Computed properties of MgHfCu2 (P4/mmm)

MgHfCu2 was modelled from MgScCu2 (P4/mmm) by replacing Sc by Hf.

The geometry is from r2SCAN (our DFT code, 500 eV cutoff) under symmetry constraints. Values from PBEsol (our DFT code) follow a separate relaxation.

Computing times, on virtual CPUs of a shared AMD EPYC server
Method | k-points | One run
r2SCAN (our DFT code) | 12×12×6 | 47 s on 1 CPU
PBEsol (our DFT code) | 12×12×6 | 29 s on 1 CPU
SCAN (GPAW) | 12×12×6 | not given
HSE06 (our DFT code) | 10×10×5 | 41 s on 4 CPUs
HSE03 (our DFT code) | 10×10×5 | 38 s on 4 CPUs
One run is the wall time to compute the 4-atom cell from scratch, at fixed geometry with those k-points, plus any analysis of its bands, orbitals and charges, which differs between methods.

The plasma energy is the unscreened one, from the bands' slopes on the Fermi surface, which was sampled on a fine grid of its own, and not on the k-mesh. It is not the plasmon's energy, which is shifted by transitions between bands. Among metals that have been measured, Drude fits to optical data mostly come within 10% of such values for simple and noble metals. They are up to about 40% lower for transition metals and their compounds, and lower still for strongly correlated ones. The mean over directions is a root mean square. Spin-orbit coupling can matter with Hf: in tests on metals with 5d elements, it lowered the plasma energy by 5% typically and 17% at most. The resistivity is only the part that phonons cause in a perfect, ordered crystal, by the Boltzmann equation with harmonic phonons and no thermal expansion. In tests, half of 74 compounds measured 1.1 to 2 times r2SCAN's value, or 1.2 to 2.1 times PBEsol's, in part from their defects. A quarter measured more, carbides often several times as much, and a few about a third less than was computed. Spin-orbit coupling is left out, and can matter with Hf: in tests with Ta, W, Re, Ir and Pt, leaving it out put the resistivity 4 to 36% low. The mean over directions is the inverse of the mean conductivity, and is near a polycrystal's value.

The crystal is tetragonal (P4/mmm). Its primitive cell in POSCAR format:
MgHfCu2
1.0
3.1843 0 0
0 3.1843 0
0 0 6.4057
Mg Hf Cu
1 1 2
Direct
0 0 0.5
0 0 0
0.5 0.5 0.2414
0.5 0.5 0.7586

Formation energy (eV/atom): r2SCAN gives −0.086, PBEsol gives −0.089
Volume per atom (Å³): r2SCAN gives 16.24, PBEsol gives 15.96
Resistivity from phonons at 300 K (mean over directions), in μΩ cm: r2SCAN gives 20.6, PBEsol gives 22.0
Drude plasma energy (mean over directions), in eV: r2SCAN gives 5.50, PBEsol gives 5.46

It has no band gap in r2SCAN. It has none in HSE06 or HSE03 either.

At 0 K, r2SCAN finds no imaginary vibration in a supercell of 128 atoms.